Crystal record: Cd6S3Se2Te (P2/m)

Cd6S3Se2Te was built from Pb6S3Se2Te (P2/m; itself made from Pb2SSe by substitution) by replacing Pb by Cd.

Method
We optimised the atoms and lattice with plane-wave PBEsol in VASP, keeping the symmetry. For comparison we relaxed it with the machine-learned potential PET-OMat-S.

Computing times, on virtual CPUs of a shared server
Method | k-points | One run
PBEsol (VASP) | 5×8×3 | 2.7 min on 8 CPUs
PET-OMat-S | n/a | under 1 s on 1 CPU
One run is the wall time to compute the 12-atom cell from scratch, at fixed geometry with those k-points, plus any analysis of its bands, orbitals and charges, which differs between methods.

A machine-learned potential finds that this structure, once disturbed, distorts and gains at least 54 meV per atom. The density of states is a broadened average over interpolated bands, and can be 20% or more from the value at the Fermi level itself. The formation energy's elemental references include the S8 molecule.

Properties
Formation energy (eV/atom): PBEsol gives −0.426, PET-OMat-S gives −0.433
Volume per atom (Å³): PBEsol gives 22.30, PET-OMat-S gives 24.26
Bulk modulus (GPa): PET-OMat-S gives 36
Density of states within 0.4 eV of E_F (states/eV per atom): PBEsol gives 0.12

It has no band gap in PBEsol.

Stability
At 0 K, PET-OMat-S finds it unstable, with imaginary vibration at the zone centre (down to 131i cm⁻¹).

Structure
The crystal is monoclinic (P2/m). Its primitive cell in POSCAR format:
Cd6S3Se2Te
1.0
6.9806 0 -0.0284
0 3.9404 0
-0.0428 0 9.7281
S Se Te Cd
3 2 1 6
Direct
0.5 0 0
0.7967 0 0.3429
0.2033 0 0.6571
0.3117 0.5 0.3359
0.6883 0.5 0.6641
0 0.5 0
0.8012 0 0.8341
0.6617 0.5 0.1769
0.1988 0 0.1659
0 0.5 0.5
0.5 0 0.5
0.3383 0.5 0.8231